Relaxed structures from a DFT study of C on Mo's site in MoS2 (R3m)

They can include metastable forms and reference structures, such as a clean host or a free molecule. Learned potentials proposed many of the starting structures, and made any amorphous part.

A periodic cell (CMo15S32), relaxed in r2SCAN+rVV10:
48
Lattice="6.3508 -3.6667 -6.1949 0 7.3333 -6.1949 6.3508 3.6667 6.1949" pbc="T T T"
C 6.523 3.566 -11.543
S 4.775 0.997 -7.822
S 6.314 3.696 -7.753
S 3.115 3.738 -7.716
S 0.889 6.82 -7
Mo 3.189 1.84 -6.216
Mo 6.359 1.844 -6.229
Mo 4.732 4.607 -6.184
Mo 7.947 4.582 -6.234
Mo 6.356 7.319 -6.216
S 6.414 -1.986 -4.818
S 11.292 6.439 -4.814
S 4.792 0.864 -4.699
S 7.938 0.93 -4.659
S 6.356 3.678 -4.665
S 9.524 3.665 -4.66
S 8.013 6.426 -4.712
S 3.172 3.647 -4.618
S 4.772 6.445 -4.628
S 1.563 6.43 -4.443
S 9.565 1.82 -1.685
S 7.893 -0.948 -1.62
S 3.188 1.807 -1.576
S 6.36 1.804 -1.596
S 0.072 1.94 -1.636
S 1.607 4.62 -1.6
S 4.776 4.576 -1.576
S 7.969 4.595 -1.599
S 3.171 7.305 -1.599
S 6.389 7.33 -1.578
S 4.736 9.99 -1.632
S 4.67 -0.896 -1.519
Mo 9.546 -0.051 -0.161
Mo 11.167 2.769 -0.155
Mo 7.985 2.731 -0.088
Mo 4.789 2.737 -0.032
Mo 1.665 2.794 -0.048
Mo 3.181 5.502 -0.02
Mo 6.378 5.477 -0.027
Mo 4.779 8.162 -0.044
Mo 3.148 0.065 0.077
Mo 7.864 8.24 0.078
S 9.611 1.791 1.393
S 6.417 1.834 1.499
S 7.973 4.533 1.507
S 4.787 4.566 1.525
S 3.215 1.897 1.563
S 6.32 7.259 1.568

A periodic cell (CMo15S32, atomic moments summing to 1.7 μB), relaxed in r2SCAN+rVV10:
48
Lattice="6.3508 -3.6667 -6.1949 0 7.3333 -6.1949 6.3508 3.6667 6.1949" pbc="T T T"
C 6.572 3.542 -11.568
S 3.14 3.731 -7.721
S 6.317 3.697 -7.748
S 4.696 6.42 -7.727
S 0.951 6.782 -7.03
Mo 3.187 1.84 -6.211
Mo 6.354 1.842 -6.227
Mo 4.741 4.606 -6.172
Mo 7.946 4.588 -6.23
Mo 6.354 7.317 -6.209
Mo 1.568 4.562 -6.114
Mo 3.184 7.356 -6.122
S 6.414 -2.014 -4.836
S 11.314 6.46 -4.831
S 4.787 0.867 -4.69
S 7.939 0.921 -4.676
S 6.365 3.674 -4.657
S 9.53 3.673 -4.672
S 8.003 6.43 -4.696
S 3.19 3.635 -4.602
S 4.79 6.436 -4.604
S 1.6 6.41 -4.447
S 9.543 1.833 -1.657
S 7.908 -0.932 -1.61
S 3.181 1.786 -1.578
S 6.354 1.807 -1.59
S 0.049 1.939 -1.647
S 1.597 4.624 -1.601
S 4.771 4.58 -1.588
S 7.963 4.592 -1.596
S 11.116 4.644 -1.615
S 3.156 7.311 -1.604
S 6.398 7.35 -1.577
S 4.709 10.004 -1.642
Mo 9.535 -0.01 -0.123
Mo 7.965 2.739 -0.07
Mo 1.635 2.79 -0.072
Mo 11.133 2.755 -0.125
Mo 4.756 8.196 -0.072
Mo 4.776 2.743 -0.04
Mo 3.183 5.503 -0.028
Mo 6.366 5.489 -0.037
S 9.571 1.814 1.444
S 6.389 1.837 1.505
S 3.201 1.881 1.539
S 4.781 4.573 1.519
S 7.953 4.552 1.51
S 6.318 7.287 1.544

A periodic cell (CMo15S32, charge +2), relaxed in r2SCAN+rVV10:
48
Lattice="6.3508 -3.6667 -6.1949 0 7.3333 -6.1949 6.3508 3.6667 6.1949" pbc="T T T"
C 6.536 3.564 -11.48
S 3.135 3.733 -7.714
S 6.308 3.705 -7.743
S 4.686 6.421 -7.732
S 0.871 6.826 -6.943
Mo 6.348 1.839 -6.226
Mo 4.731 4.616 -6.166
Mo 7.945 4.589 -6.229
Mo 6.354 7.32 -6.212
Mo 1.574 4.569 -6.126
Mo 3.175 7.347 -6.135
S 6.412 -1.982 -4.775
S 11.284 6.443 -4.763
S 4.785 0.859 -4.692
S 7.943 0.921 -4.693
S 6.36 3.676 -4.656
S 9.536 3.67 -4.679
S 8.008 6.431 -4.699
S 3.177 3.629 -4.605
S 4.784 6.446 -4.602
S 1.601 6.409 -4.425
S 9.553 1.825 -1.68
S 7.896 -0.937 -1.614
S 3.168 1.775 -1.585
S 6.358 1.802 -1.602
S 0.041 1.924 -1.635
S 1.598 4.621 -1.592
S 4.776 4.576 -1.601
S 7.963 4.59 -1.608
S 11.118 4.653 -1.624
S 3.162 7.316 -1.6
S 6.392 7.361 -1.574
S 4.717 10.018 -1.628
Mo 9.542 -0.036 -0.144
Mo 4.768 2.732 -0.057
Mo 7.974 2.733 -0.091
Mo 1.626 2.781 -0.071
Mo 11.158 2.76 -0.145
Mo 4.754 8.209 -0.065
Mo 3.201 5.495 -0.036
Mo 6.371 5.489 -0.05
Mo 9.53 5.495 -0.024
S 9.591 1.803 1.408
S 6.401 1.842 1.493
S 3.21 1.865 1.528
S 7.954 4.537 1.502
S 4.79 4.563 1.507
S 6.338 7.281 1.533

A periodic cell (CMo15S32, charge -2), relaxed in r2SCAN+rVV10:
48
Lattice="6.3508 -3.6667 -6.1949 0 7.3333 -6.1949 6.3508 3.6667 6.1949" pbc="T T T"
S 4.777 0.867 -7.705
S 7.925 0.917 -7.724
S 6.358 3.66 -7.742
S 9.511 3.66 -7.721
S 7.989 6.421 -7.699
S 6.398 -2.039 -7.488
S 11.315 6.471 -7.489
Mo 6.345 1.836 -6.165
Mo 9.505 1.834 -6.169
Mo 3.186 1.851 -6.19
Mo 4.741 4.593 -6.225
Mo 7.93 4.577 -6.164
Mo 6.346 7.303 -6.186
Mo 4.763 -0.905 -6.073
Mo 7.986 -0.869 -6.116
Mo 11.096 4.504 -6.123
Mo 9.513 7.318 -6.076
S 1.003 6.744 -5.277
S 3.137 3.734 -4.667
S 4.695 6.411 -4.666
S 4.753 0.972 -4.583
S 7.931 0.957 -4.583
S 9.488 3.638 -4.591
S 6.309 3.687 -4.641
S 7.903 6.39 -4.585
S 6.387 -1.703 -4.511
S 11.022 6.31 -4.516
S 4.779 -0.903 -1.589
S 9.535 7.306 -1.602
S 6.374 1.824 -1.51
S 9.56 1.805 -1.459
S 3.181 1.883 -1.533
S 4.764 4.572 -1.516
S 7.947 4.554 -1.514
S 6.297 7.288 -1.546
Mo 3.173 0.015 -0.073
Mo 7.914 8.228 -0.084
Mo 4.771 2.74 0.034
Mo 6.355 5.488 0.028
Mo 7.956 2.734 0.054
S 3.175 1.782 1.577
S 6.348 1.8 1.578
S 9.536 1.822 1.639
S 4.761 4.577 1.584
S 7.958 4.59 1.58
S 6.392 7.345 1.569
S 7.925 2.748 4.472
C 6.585 3.523 5.448

A periodic cell (CMo15S32, charge -1, atomic moments summing to 0.8 μB), relaxed in r2SCAN+rVV10:
48
Lattice="6.3508 -3.6667 -6.1949 0 7.3333 -6.1949 6.3508 3.6667 6.1949" pbc="T T T"
S 4.784 0.865 -7.699
S 7.931 0.926 -7.724
S 6.353 3.664 -7.729
S 9.508 3.656 -7.721
S 7.993 6.417 -7.687
Mo 3.184 1.843 -6.185
Mo 6.348 1.837 -6.16
Mo 9.514 1.832 -6.164
Mo 4.73 4.597 -6.215
Mo 7.933 4.577 -6.155
Mo 6.345 7.309 -6.181
Mo 4.788 -0.899 -6.057
Mo 8.002 -0.87 -6.13
Mo 9.521 7.292 -6.055
S 0.946 6.778 -5.321
S 3.122 3.73 -4.671
S 4.677 6.424 -4.67
S 4.758 0.985 -4.574
S 7.94 0.954 -4.581
S 9.498 3.634 -4.584
S 6.305 3.688 -4.635
S 7.887 6.385 -4.577
S 6.395 -1.712 -4.536
S 11.038 6.313 -4.537
S 4.767 -0.895 -1.576
S 6.302 7.267 -1.553
S 9.52 7.307 -1.589
S 6.39 1.826 -1.506
S 3.197 1.889 -1.544
S 7.954 4.542 -1.512
S 4.769 4.567 -1.515
S 9.586 1.791 -1.425
S 0.058 1.652 -1.335
S 4.952 10.113 -1.336
Mo 3.151 0.043 -0.07
Mo 7.882 8.231 -0.08
Mo 4.777 2.736 0.036
Mo 6.361 5.477 0.031
Mo 7.967 2.729 0.067
Mo 4.755 8.158 0.06
S 3.179 1.794 1.582
S 6.352 1.798 1.585
S 4.765 4.572 1.587
S 7.963 4.589 1.586
S 6.385 7.333 1.575
S 9.547 1.819 1.659
S 7.914 2.754 4.462
C 6.552 3.542 5.4

A periodic cell (CMo15S32, charge +1, atomic moments summing to 0.9 μB), relaxed in r2SCAN+rVV10:
48
Lattice="6.3508 -3.6667 -6.1949 0 7.3333 -6.1949 6.3508 3.6667 6.1949" pbc="T T T"
C 6.528 3.566 -11.513
S 4.773 0.992 -7.821
S 6.314 3.7 -7.753
S 3.125 3.732 -7.714
S 0.88 6.822 -6.976
Mo 6.355 1.844 -6.229
Mo 4.732 4.612 -6.178
Mo 7.947 4.584 -6.235
Mo 6.356 7.319 -6.216
S 6.413 -1.983 -4.8
S 11.289 6.442 -4.793
S 4.79 0.865 -4.696
S 7.942 0.93 -4.675
S 6.358 3.68 -4.663
S 9.526 3.666 -4.669
S 8.011 6.429 -4.71
S 3.177 3.64 -4.613
S 4.778 6.446 -4.619
S 1.581 6.421 -4.438
S 9.559 1.825 -1.684
S 7.897 -0.942 -1.62
S 3.183 1.795 -1.579
S 6.361 1.803 -1.599
S 0.062 1.932 -1.629
S 1.605 4.622 -1.598
S 4.777 4.576 -1.589
S 7.968 4.592 -1.603
S 3.167 7.308 -1.603
S 6.389 7.338 -1.573
S 4.73 9.997 -1.628
S 4.68 -0.902 -1.529
Mo 9.546 -0.041 -0.155
Mo 7.981 2.734 -0.088
Mo 1.649 2.79 -0.057
Mo 11.162 2.766 -0.149
Mo 4.765 8.181 -0.053
Mo 4.782 2.737 -0.044
Mo 3.192 5.499 -0.028
Mo 6.374 5.478 -0.036
Mo 9.537 5.502 -0.022
Mo 3.161 0.044 0.066
Mo 7.892 8.237 0.074
S 9.601 1.796 1.4
S 6.411 1.836 1.495
S 3.217 1.883 1.548
S 7.966 4.537 1.506
S 4.788 4.564 1.52
S 6.327 7.267 1.553

A periodic cell (CMo15S32, charge +1, atomic moments summing to 0.8 μB), relaxed in r2SCAN+rVV10:
48
Lattice="6.3508 -3.6667 -6.1949 0 7.3333 -6.1949 6.3508 3.6667 6.1949" pbc="T T T"
S 4.774 1.037 -7.764
S 6.347 -1.69 -7.729
S 7.951 0.955 -7.725
S 3.186 3.714 -7.738
S 6.354 3.727 -7.749
Mo 4.787 -0.818 -6.252
Mo 3.183 1.869 -6.193
Mo 6.373 1.905 -6.188
Mo 4.772 4.618 -6.168
Mo 7.996 4.628 -6.234
Mo 7.896 -0.831 -6.116
Mo 1.601 4.527 -6.136
Mo 3.161 7.301 -6.037
S 11.667 6.752 -5.185
S 9.605 3.757 -4.677
S 8.055 6.463 -4.703
S 6.349 -1.672 -4.618
S 4.777 0.972 -4.643
S 7.963 1.036 -4.607
S 3.208 3.652 -4.603
S 6.41 3.739 -4.647
S 4.839 6.431 -4.597
S 1.697 6.308 -4.506
S 7.937 -0.883 -1.619
S 6.318 1.851 -1.552
S 9.547 1.899 -1.622
S 7.952 4.588 -1.563
S 6.424 7.244 -1.6
S 3.196 7.311 -1.603
S 4.686 -0.882 -1.504
S 4.756 4.551 -1.539
S 3.103 1.8 -1.437
S 7.694 10.167 -1.319
C 6.091 10.044 -0.543
Mo 9.562 0.052 -0.128
Mo 4.826 8.223 -0.116
Mo 6.375 0.012 -0.024
Mo 4.746 2.743 0.04
Mo 7.959 2.756 -0.026
Mo 3.202 5.532 0.003
Mo 6.356 5.47 0
S 6.388 1.828 1.543
S 9.585 1.837 1.483
S 3.148 1.855 1.632
S 4.769 4.59 1.573
S 7.955 4.57 1.552
S 6.34 7.32 1.555
S 4.783 2.713 4.455

A periodic cell (CMo31S64), relaxed in r2SCAN+rVV10:
96
Lattice="-12.7017 0 0 -6.3508 -11 0 -6.3508 -3.6667 12.3898" pbc="T T T"
Mo -9.53 -5.488 0.005
Mo -3.19 -5.494 -0.001
Mo -7.982 -2.726 0.024
Mo -6.364 -0.006 0.004
Mo -15.926 -10.93 0.094
Mo -11.202 -2.747 0.095
C -18.891 -11.099 0.891
S -6.293 -9.325 1.42
S -9.457 -9.208 1.437
S -1.421 -0.892 1.421
S -12.664 -9.166 1.535
S -11.098 -6.453 1.535
S -7.923 -6.461 1.519
S -14.282 -6.424 1.54
S -6.365 -3.659 1.55
S -4.717 -0.911 1.518
S -15.85 -9.106 1.581
S -4.777 -6.405 1.558
S -12.743 -3.727 1.582
S -9.549 -3.673 1.589
S -3.194 -3.664 1.559
S -7.946 -0.895 1.588
S -11.15 -0.898 1.783
S -19.089 -10.979 4.669
S -15.903 -10.979 4.667
S -12.73 -10.981 4.661
S -9.556 -10.98 4.663
S -17.499 -8.234 4.658
S -14.317 -8.233 4.658
S -11.141 -8.234 4.661
S -7.971 -8.234 4.663
S -15.907 -5.482 4.654
S -12.731 -5.484 4.658
S -9.557 -5.485 4.662
S -6.387 -5.484 4.658
S -14.321 -2.728 4.658
S -11.145 -2.738 4.667
S -7.969 -2.732 4.662
S -4.795 -2.727 4.658
Mo -19.083 -12.816 6.216
Mo -15.906 -12.816 6.217
Mo -12.732 -12.814 6.217
Mo -9.557 -12.815 6.215
Mo -17.495 -10.065 6.216
Mo -14.317 -10.063 6.216
Mo -11.145 -10.066 6.218
Mo -7.971 -10.064 6.222
Mo -15.908 -7.315 6.21
Mo -12.733 -7.315 6.213
Mo -9.557 -7.315 6.218
Mo -6.382 -7.315 6.215
Mo -14.321 -4.565 6.21
Mo -11.145 -4.569 6.217
Mo -7.971 -4.566 6.217
Mo -4.794 -4.565 6.205
S -19.082 -10.982 7.773
S -15.905 -10.98 7.77
S -12.733 -10.983 7.773
S -9.559 -10.984 7.773
S -17.493 -8.23 7.767
S -14.323 -8.227 7.767
S -11.148 -8.23 7.769
S -7.968 -8.229 7.773
S -15.913 -5.479 7.765
S -12.738 -5.482 7.767
S -9.557 -5.481 7.773
S -6.376 -5.479 7.768
S -14.321 -2.735 7.767
S -11.145 -2.735 7.77
S -7.968 -2.732 7.771
S -4.794 -2.738 7.768
S -15.858 -12.845 10.75
S -22.233 -12.857 10.834
S -19.053 -12.853 10.822
S -12.667 -12.748 10.793
S -20.643 -10.084 10.836
S -17.449 -10.076 10.823
S -11.106 -10.052 10.812
S -14.299 -10.018 10.8
S -9.549 -7.359 10.812
S -19.036 -7.322 10.834
S -12.747 -7.309 10.846
S -7.993 -4.658 10.794
S -11.175 -4.61 10.8
S -15.956 -7.257 10.887
S -14.397 -4.557 10.887
S -18.182 -4.174 11.62
Mo -17.437 -11.935 12.345
Mo -14.249 -11.898 12.272
Mo -9.523 -3.713 12.272
Mo -23.751 -11.873 12.368
Mo -20.626 -11.924 12.381
Mo -19.041 -9.18 12.381
Mo -12.707 -9.157 12.376
Mo -20.646 -6.499 12.369
Mo -11.125 -6.418 12.376

A periodic cell (CMo31S64, charge -2), relaxed in r2SCAN+rVV10:
96
Lattice="-12.7017 0 0 -6.3508 -11 0 -6.3508 -3.6667 12.3898" pbc="T T T"
Mo -14.28 -8.252 0.005
Mo -11.098 -8.259 0.027
Mo -12.696 -5.507 0.004
Mo -6.356 -5.493 0.01
Mo -3.192 -5.49 -0.001
Mo -4.771 -2.748 0.011
Mo -9.533 -11.003 0.094
Mo -17.415 -8.207 0.056
Mo -7.938 -8.241 0.095
Mo -14.3 -2.816 0.057
S -11.687 -0.587 0.881
S -15.875 -9.21 1.549
S -12.663 -3.649 1.55
S -9.57 -3.598 1.515
S -6.388 -3.645 1.536
S -8.015 -0.912 1.513
S -12.703 -9.185 1.558
S -9.518 -9.17 1.612
S -14.294 -6.415 1.557
S -11.099 -6.408 1.56
S -7.95 -6.367 1.585
S -4.761 -6.376 1.579
S -3.208 -3.69 1.577
S -4.804 -0.93 1.583
S -6.322 -9.045 1.661
S -1.675 -1.001 1.661
S -19.037 -11.008 4.616
S -15.873 -11.01 4.626
S -12.694 -11.006 4.624
S -9.518 -11.007 4.616
S -17.45 -8.255 4.624
S -14.28 -8.256 4.629
S -11.106 -8.253 4.625
S -7.928 -8.252 4.616
S -15.864 -5.507 4.634
S -12.692 -5.504 4.629
S -9.516 -5.502 4.625
S -6.338 -5.504 4.625
S -14.277 -2.759 4.623
S -7.931 -2.754 4.625
S -4.753 -2.758 4.624
S -11.103 -2.748 4.627
Mo -20.63 -10.089 6.166
Mo -17.457 -10.089 6.181
Mo -14.282 -10.092 6.18
Mo -11.105 -10.09 6.178
Mo -19.042 -7.341 6.173
Mo -15.867 -7.341 6.187
Mo -12.693 -7.338 6.183
Mo -9.516 -7.337 6.179
Mo -17.455 -4.588 6.183
Mo -14.277 -4.587 6.188
Mo -11.103 -4.584 6.181
Mo -7.929 -4.587 6.177
Mo -15.865 -1.838 6.173
Mo -12.693 -1.837 6.181
Mo -9.517 -1.838 6.187
Mo -6.343 -1.839 6.176
S -19.048 -11.002 7.732
S -15.869 -11.005 7.74
S -12.693 -11.01 7.736
S -9.514 -11.003 7.728
S -17.459 -8.257 7.738
S -14.277 -8.262 7.739
S -11.102 -8.258 7.735
S -7.929 -8.259 7.728
S -15.866 -5.506 7.739
S -12.686 -5.505 7.739
S -9.513 -5.502 7.737
S -6.346 -5.51 7.731
S -14.281 -2.751 7.738
S -11.106 -2.753 7.74
S -7.926 -2.756 7.74
S -4.752 -2.748 7.731
S -17.476 -4.578 10.638
S -22.22 -12.779 10.828
S -20.637 -10.086 10.848
S -11.126 -10.089 10.845
S -19.097 -7.368 10.827
S -15.87 -7.353 10.776
S -12.7 -7.333 10.832
S -9.527 -7.319 10.846
S -14.271 -4.573 10.781
S -15.841 -12.854 10.902
S -19.029 -12.834 10.853
S -17.453 -10.103 10.853
S -14.275 -10.131 10.866
S -11.063 -4.57 10.867
S -12.652 -13.04 11.066
S -7.732 -4.522 11.067
C -18.814 -3.807 11.609
Mo -17.488 -6.428 12.287
Mo -15.881 -3.642 12.288
Mo -15.87 -9.146 12.38
Mo -14.315 -6.401 12.351
Mo -12.712 -3.683 12.38

A periodic cell (CMo31S64, charge -1, atomic moments summing to 0.8 μB), relaxed in r2SCAN+rVV10:
96
Lattice="-12.7017 0 0 -6.3508 -11 0 -6.3508 -3.6667 12.3898" pbc="T T T"
Mo -14.277 -8.257 0.008
Mo -11.091 -8.264 0.037
Mo -17.404 -8.206 0.04
Mo -12.692 -5.513 0.006
Mo -6.355 -5.491 0.013
Mo -3.191 -5.492 0.002
Mo -14.295 -2.829 0.037
Mo -4.771 -2.752 0.013
Mo -9.527 -11.03 0.108
Mo -7.915 -8.233 0.109
S -11.751 -0.553 0.838
S -9.588 -3.594 1.51
S -6.391 -3.644 1.54
S -8.032 -0.901 1.508
S -15.877 -9.202 1.554
S -12.702 -9.188 1.564
S -9.511 -9.175 1.628
S -6.322 -9.057 1.632
S -14.292 -6.418 1.557
S -11.098 -6.41 1.565
S -7.949 -6.354 1.588
S -4.756 -6.382 1.58
S -12.673 -3.655 1.554
S -3.199 -3.691 1.578
S -1.665 -0.997 1.632
S -4.816 -0.937 1.585
S -19.055 -10.998 4.626
S -15.89 -10.999 4.631
S -12.711 -10.996 4.629
S -9.536 -10.997 4.627
S -17.468 -8.245 4.631
S -14.296 -8.245 4.634
S -11.122 -8.244 4.633
S -7.946 -8.241 4.626
S -15.879 -5.497 4.637
S -12.708 -5.495 4.634
S -9.534 -5.492 4.63
S -6.355 -5.495 4.629
S -14.294 -2.747 4.632
S -11.121 -2.737 4.632
S -7.948 -2.743 4.627
S -4.768 -2.747 4.629
Mo -19.06 -12.827 6.188
Mo -15.884 -12.828 6.188
Mo -9.531 -12.828 6.181
Mo -17.473 -10.079 6.187
Mo -14.299 -10.081 6.184
Mo -11.123 -10.079 6.184
Mo -7.946 -10.078 6.175
Mo -15.883 -7.331 6.19
Mo -12.709 -7.328 6.189
Mo -9.534 -7.325 6.184
Mo -6.357 -7.33 6.18
Mo -14.293 -4.577 6.19
Mo -11.12 -4.574 6.184
Mo -7.946 -4.576 6.18
Mo -4.769 -4.578 6.185
Mo -6.36 -1.829 6.18
S -19.063 -10.992 7.739
S -15.885 -10.996 7.742
S -12.71 -11 7.739
S -9.532 -10.993 7.735
S -14.294 -8.251 7.743
S -17.474 -8.246 7.742
S -11.119 -8.246 7.741
S -7.946 -8.247 7.735
S -15.883 -5.496 7.741
S -12.702 -5.494 7.744
S -9.53 -5.491 7.74
S -6.363 -5.498 7.733
S -14.296 -2.742 7.743
S -11.12 -2.743 7.743
S -7.944 -2.746 7.74
S -4.77 -2.739 7.733
S -17.487 -4.573 10.623
S -22.208 -12.777 10.819
S -11.124 -10.082 10.84
S -19.094 -7.385 10.817
S -15.884 -7.349 10.789
S -12.706 -7.331 10.836
S -9.533 -7.328 10.839
S -14.285 -4.567 10.794
S -15.82 -12.867 10.933
S -19.019 -12.833 10.855
S -20.635 -10.09 10.853
S -17.45 -10.115 10.855
S -14.273 -10.128 10.869
S -11.064 -4.576 10.872
S -12.643 -13.017 11.021
S -7.746 -4.545 11.021
C -6.145 -3.79 11.559
Mo -22.256 -14.62 12.291
Mo -17.521 -6.422 12.29
Mo -15.876 -9.15 12.383
Mo -14.324 -6.398 12.358
Mo -12.715 -3.678 12.382

A periodic cell (CMo31S64, charge +1, atomic moments summing to 0.9 μB), relaxed in r2SCAN+rVV10:
96
Lattice="-12.7017 0 0 -6.3508 -11 0 -6.3508 -3.6667 12.3898" pbc="T T T"
Mo -9.527 -5.494 0.009
Mo -7.979 -2.732 0.034
Mo -6.36 -0.006 0.008
Mo -15.903 -10.961 0.097
Mo -11.164 -2.755 0.098
C -18.871 -11.113 0.908
S -6.292 -9.334 1.432
S -9.468 -9.204 1.449
S -1.416 -0.891 1.433
S -12.67 -9.165 1.538
S -11.103 -6.452 1.538
S -7.921 -6.468 1.524
S -14.28 -6.428 1.541
S -4.775 -6.414 1.55
S -4.714 -0.912 1.523
S -15.857 -9.118 1.569
S -12.738 -3.716 1.572
S -9.538 -3.687 1.604
S -6.359 -3.665 1.556
S -3.187 -3.665 1.55
S -7.93 -0.903 1.602
S -11.126 -0.915 1.796
S -19.087 -10.98 4.679
S -15.901 -10.98 4.676
S -12.728 -10.981 4.671
S -9.554 -10.98 4.673
S -17.498 -8.235 4.667
S -14.317 -8.235 4.667
S -11.14 -8.236 4.671
S -7.97 -8.236 4.673
S -15.906 -5.484 4.662
S -12.73 -5.485 4.668
S -9.556 -5.487 4.671
S -6.386 -5.485 4.667
S -14.32 -2.729 4.668
S -11.144 -2.74 4.677
S -7.968 -2.734 4.671
S -4.794 -2.728 4.666
Mo -19.082 -12.818 6.225
Mo -15.905 -12.817 6.225
Mo -12.731 -12.815 6.224
Mo -9.556 -12.816 6.224
Mo -17.493 -10.066 6.225
Mo -14.316 -10.065 6.226
Mo -11.144 -10.067 6.228
Mo -7.969 -10.066 6.232
Mo -15.907 -7.316 6.218
Mo -12.732 -7.316 6.221
Mo -9.556 -7.317 6.228
Mo -6.38 -7.316 6.224
Mo -14.32 -4.566 6.218
Mo -11.144 -4.57 6.226
Mo -7.97 -4.567 6.224
Mo -4.793 -4.566 6.213
S -19.08 -10.984 7.78
S -15.904 -10.982 7.778
S -12.732 -10.985 7.781
S -9.557 -10.986 7.781
S -17.492 -8.231 7.775
S -14.322 -8.228 7.775
S -11.147 -8.231 7.776
S -7.966 -8.23 7.781
S -15.912 -5.48 7.771
S -12.737 -5.483 7.775
S -9.554 -5.482 7.78
S -6.376 -5.479 7.774
S -14.32 -2.736 7.775
S -11.143 -2.735 7.777
S -7.967 -2.734 7.777
S -4.794 -2.739 7.774
S -22.237 -12.87 10.839
S -19.053 -12.855 10.823
S -15.864 -12.844 10.756
S -12.675 -12.753 10.79
S -20.64 -10.088 10.83
S -17.45 -10.077 10.825
S -11.108 -10.051 10.812
S -14.3 -10.028 10.805
S -9.554 -7.361 10.811
S -19.029 -7.316 10.839
S -12.747 -7.311 10.85
S -7.997 -4.654 10.791
S -11.169 -4.608 10.804
S -15.941 -7.266 10.888
S -14.384 -4.569 10.888
S -18.169 -4.183 11.636
Mo -17.441 -11.934 12.349
Mo -14.257 -11.908 12.28
Mo -9.521 -3.705 12.281
Mo -23.774 -11.878 12.356
Mo -20.63 -11.926 12.378
Mo -19.043 -9.178 12.379
Mo -12.708 -9.162 12.379
Mo -9.531 -9.169 12.385
Mo -20.656 -6.481 12.356
Mo -11.123 -6.42 12.378

A periodic cell (CMo15S32), relaxed in r2SCAN+rVV10:
48
Lattice="6.3508 -3.6667 -6.1949 0 7.3333 -6.1949 6.3508 3.6667 6.1949" pbc="T T T"
S 7.932 1.007 -7.768
S 6.346 -1.706 -7.72
S 4.767 0.96 -7.73
S 6.362 3.718 -7.748
S 9.526 3.698 -7.743
Mo 7.946 -0.834 -6.225
Mo 3.173 1.869 -6.19
Mo 6.349 1.897 -6.188
Mo 9.526 1.86 -6.201
Mo 4.728 4.622 -6.23
Mo 7.949 4.61 -6.172
Mo 4.819 -0.843 -6.141
Mo 11.105 4.511 -6.133
Mo 9.566 7.315 -6.047
S 1.081 6.7 -5.152
S 3.123 3.749 -4.666
S 4.684 6.462 -4.705
S 6.392 -1.706 -4.646
S 4.763 1.018 -4.609
S 7.947 0.975 -4.64
S 9.5 3.643 -4.609
S 6.314 3.732 -4.647
S 7.901 6.424 -4.6
S 11.013 6.28 -4.497
S 4.779 -0.884 -1.602
S 3.173 1.899 -1.61
S 4.766 4.577 -1.561
S 6.291 7.246 -1.595
S 9.539 7.31 -1.608
S 8.036 -0.889 -1.505
S 6.402 1.839 -1.548
S 9.609 1.794 -1.457
S 7.968 4.549 -1.538
S 5.027 10.158 -1.288
C 6.623 10.034 -0.506
Mo 3.156 0.067 -0.11
Mo 7.912 8.22 -0.116
Mo 6.361 0 -0.022
Mo 4.765 2.745 -0.02
Mo 7.98 2.736 0.034
Mo 6.364 5.466 -0.005
S 3.146 1.838 1.503
S 6.345 1.82 1.541
S 4.763 4.569 1.542
S 6.386 7.31 1.549
S 9.578 1.857 1.625
S 7.954 4.586 1.569
S 7.941 2.723 4.482

A periodic cell (CMo31S64), relaxed in r2SCAN+rVV10:
96
Lattice="-12.7017 0 0 -6.3508 -11 0 -6.3508 -3.6667 12.3898" pbc="T T T"
Mo -11.081 -8.284 0.033
Mo -7.881 -8.208 0.04
Mo -12.691 -5.554 0.001
Mo -9.538 -5.489 0.008
Mo -6.354 -5.466 0.005
Mo -4.758 -2.758 0.028
Mo -14.301 -2.835 0.072
Mo -9.481 -11.031 0.154
S -11.618 -0.656 1.046
S -15.913 -9.19 1.517
S -9.585 -3.611 1.532
S -8.027 -0.898 1.502
S -12.707 -9.197 1.555
S -9.481 -9.164 1.622
S -6.33 -9.08 1.559
S -14.293 -6.45 1.55
S -11.103 -6.44 1.571
S -7.942 -6.355 1.574
S -4.758 -6.395 1.552
S -12.676 -3.708 1.556
S -3.201 -3.722 1.588
S -6.386 -3.643 1.558
S -4.803 -0.933 1.591
S -1.692 -1.058 1.712
S -19.05 -11.011 4.633
S -15.885 -11.012 4.635
S -12.705 -11.011 4.634
S -9.531 -11.011 4.634
S -17.463 -8.26 4.635
S -14.293 -8.259 4.636
S -11.117 -8.259 4.635
S -7.938 -8.257 4.63
S -15.875 -5.51 4.643
S -12.704 -5.507 4.639
S -9.528 -5.506 4.632
S -6.348 -5.51 4.632
S -14.29 -2.764 4.643
S -11.116 -2.75 4.637
S -7.94 -2.756 4.633
S -4.763 -2.759 4.638
Mo -17.467 -10.092 6.192
Mo -14.293 -10.093 6.186
Mo -11.119 -10.091 6.187
Mo -7.941 -10.092 6.181
Mo -19.054 -7.345 6.184
Mo -15.879 -7.345 6.194
Mo -12.703 -7.341 6.189
Mo -9.527 -7.34 6.185
Mo -17.467 -4.593 6.19
Mo -14.289 -4.592 6.198
Mo -11.114 -4.588 6.187
Mo -7.939 -4.591 6.183
Mo -15.878 -1.842 6.19
Mo -12.704 -1.841 6.194
Mo -9.527 -1.842 6.193
Mo -6.354 -1.841 6.19
S -19.057 -11.005 7.744
S -15.877 -11.011 7.747
S -12.706 -11.009 7.744
S -9.528 -11.005 7.741
S -17.469 -8.26 7.746
S -14.288 -8.263 7.744
S -11.114 -8.258 7.742
S -7.942 -8.261 7.737
S -15.879 -5.511 7.747
S -12.695 -5.508 7.747
S -9.523 -5.505 7.741
S -6.358 -5.513 7.737
S -14.29 -2.757 7.75
S -11.114 -2.758 7.747
S -7.938 -2.761 7.745
S -4.766 -2.756 7.744
S -17.472 -4.623 10.683
S -19.014 -12.851 10.846
S -22.23 -12.797 10.793
S -20.636 -10.112 10.838
S -11.115 -10.036 10.825
S -19.111 -7.437 10.805
S -15.867 -7.374 10.796
S -12.695 -7.31 10.84
S -9.52 -7.319 10.849
S -14.279 -4.582 10.805
S -15.804 -12.896 10.928
S -12.704 -12.75 10.859
S -17.441 -10.137 10.851
S -14.293 -10.063 10.855
S -11.021 -4.578 10.902
S -7.665 -4.532 11.103
C -18.777 -4.656 11.89
Mo -22.259 -14.622 12.291
Mo -17.492 -6.462 12.281
Mo -20.642 -11.944 12.382
Mo -11.111 -11.874 12.369
Mo -9.526 -9.165 12.387
Mo -14.322 -6.409 12.371
Mo -12.701 -3.683 12.381
